Relaxed structures: Mg3Ni19PtB6

A second Pt atom was put on Ni sites at different distances from the first, in Pt-doped Mg3Ni20B6. All runs used one cell of 29 atoms, in which the atoms and the lattice relaxed.

Mg3Ni19PtB6 (Imm2), relaxed in PBEsol:
{"group": "Imm2", "cell": {"a": 7.442, "b": 10.451, "c": 7.48}, "sites": [["B", "4c", 0.2194, 0.5, 0.7686], ["B", "4c", 0.2275, 0.5, 0.231], ["B", "4d", 0, 0.2704, 0.9996], ["Mg", "2a", 0, 0, 0.9976], ["Mg", "4d", 0, 0.2501, 0.5003], ["Ni", "2a", 0, 0, 0.6691], ["Ni", "4c", 0.1581, 0.5, 0.499], ["Ni", "4d", 0, 0.3841, 0.7709], ["Ni", "4d", 0, 0.3852, 0.23], ["Ni", "8e", 0.1709, 0.1703, 0.8302], ["Ni", "8e", 0.1739, 0.1726, 0.1654], ["Ni", "8e", 0.2253, 0.3851, 0.0025], ["Pt", "2a", 0, 0, 0.3424]]}

Mg3Ni18Pt2B6 (Immm), close pair, relaxed in PBEsol:
{"group": "Immm", "cell": {"a": 7.472, "b": 7.606, "c": 10.452}, "sites": [["B", "4j", 0, 0.5, 0.2709], ["B", "8n", 0.218, 0.2664, 0.5], ["Mg", "2d", 0, 0.5, 0], ["Mg", "4i", 0, 0, 0.2511], ["Ni", "4f", 0.1569, 0, 0.5], ["Ni", "8l", 0, 0.2709, 0.3839], ["Ni", "8m", 0.2232, 0.5, 0.3854], ["Ni", "16o", 0.175, 0.336, 0.1731], ["Pt", "4g", 0, 0.1689, 0]]}

Mg3Ni18Pt2B6 (Fmm2), middle pair, relaxed in PBEsol:
{"group": "Fmm2", "cell": {"a": 10.463, "b": 10.643, "c": 10.648}, "sites": [["B", "4a", 0, 0, 0.2797], ["B", "4a", 0, 0, 0.7292], ["B", "8c", 0, 0.2257, 0.4958], ["B", "8d", 0.2295, 0, 0.4996], ["Mg", "4a", 0, 0, 0.9979], ["Mg", "8b", 0.25, 0.25, 0.2503], ["Ni", "8c", 0, 0.1652, 0.8335], ["Ni", "8d", 0.1702, 0, 0.8297], ["Ni", "8d", 0.1756, 0, 0.1684], ["Ni", "16e", 0.115, 0.112, 0.6143], ["Ni", "16e", 0.116, 0.114, 0.3884], ["Ni", "16e", 0.1725, 0.1696, 0.9962], ["Pt", "8c", 0, 0.1718, 0.1715]]}

Mg3Ni18Pt2B6 (Cm), far pair, relaxed in PBEsol:
{"group": "Cm", "cell": {"a": 12.896, "b": 7.502, "c": 7.516, "beta": 125.39}, "sites": [["B", "2a", 0.2329, 0.5, 0.7399], ["B", "2a", 0.2707, 0, 0.2706], ["B", "4b", 0.4967, 0.2342, 0.2655], ["B", "4b", 0.4998, 0.2195, 0.7309], ["Mg", "2a", 0.2506, 0, 0.749], ["Mg", "2a", 0.2563, 0.5, 0.2429], ["Mg", "2a", 0.4984, 0.5, 0.0032], ["Ni", "2a", 0.0004, 0, 0.3338], ["Ni", "2a", 0.1144, 0.5, 0.8425], ["Ni", "2a", 0.38, 0, 0.1496], ["Ni", "2a", 0.3844, 0, 0.6126], ["Ni", "4b", 0.1155, 0.2694, 0.6183], ["Ni", "4b", 0.1709, 0.1664, 0.34], ["Ni", "4b", 0.1717, 0.1726, 0.0066], ["Ni", "4b", 0.3286, 0.3277, 0.9996], ["Ni", "4b", 0.3296, 0.3224, 0.6662], ["Ni", "4b", 0.3858, 0.2238, 0.3839], ["Ni", "4b", 0.4984, 0.1598, 0.9964], ["Pt", "2a", 0.1184, 0.5, 0.3819], ["Pt", "2a", 0.4995, 0.5, 0.6592]]}
